Computed properties of Sr3Au6Zn3Al2Ga (F222)

Sr3Au6Zn3Al2Ga was built from SrAu2ZnGa (I-4m2) by replacing 66.7% of the Ga by Al in an ordered pattern.

r2SCAN: meta-GGA DFT (VASP), gave the structure
PBEsol: plane-wave DFT (VASP), relaxed for itself
PET-OMat-S: machine-learned potential, relaxed for itself

Computing times, on virtual CPUs of a shared AMD EPYC server
Method | k-points | One run
r2SCAN (VASP) | 6×6×6 | not given
r2SCAN (GPAW) | 6×6×6 | 24 min on 8 CPUs
PBEsol (VASP) | 6×6×6 | not given
PET-OMat-S | n/a | under 1 s on 1 CPU
One run is the wall time to compute the 15-atom cell from scratch, at fixed geometry with those k-points, plus any analysis of its bands, orbitals and charges, which differs between methods.

The density of states is a broadened average over interpolated bands, and can be 20% or more from the value at the Fermi level itself. The k-mesh alone can make changes of about 3% in the density of states, so its trend here is hardly resolved.

Property | r2SCAN | PBEsol | PET-OMat-S
Formation energy (eV/atom) | −0.619 | −0.562 | −0.588
Volume per atom (Å³) | 21.50 | 21.00 | 22.12
Bulk modulus (GPa) | n/a | n/a | 63
Density of states within 0.4 eV of E_F (states/eV per atom) | 0.44 | 0.46 | n/a

It has no band gap in r2SCAN.

At 0 K, PET-OMat-S finds no imaginary vibration in a supercell of 60 atoms.

{"space_group": "F222 (No. 22)", "abc_angstrom": [6.161, 11.39, 18.382], "angles": [90, 90, 90], "sites": [["Zn", "8h", 0.25, 0.25, 0.5824], ["Zn", "4c", 0.25, 0.25, 0.25], ["Al", "8h", 0.25, 0.25, 0.0827], ["Ga", "4d", 0.25, 0.25, 0.75], ["Sr", "8g", 0, 0, 0.1675], ["Sr", "4b", 0, 0, 0.5], ["Au", "16k", 0.0042, 0.1245, 0.335], ["Au", "8f", 0, 0.1241, 0]]}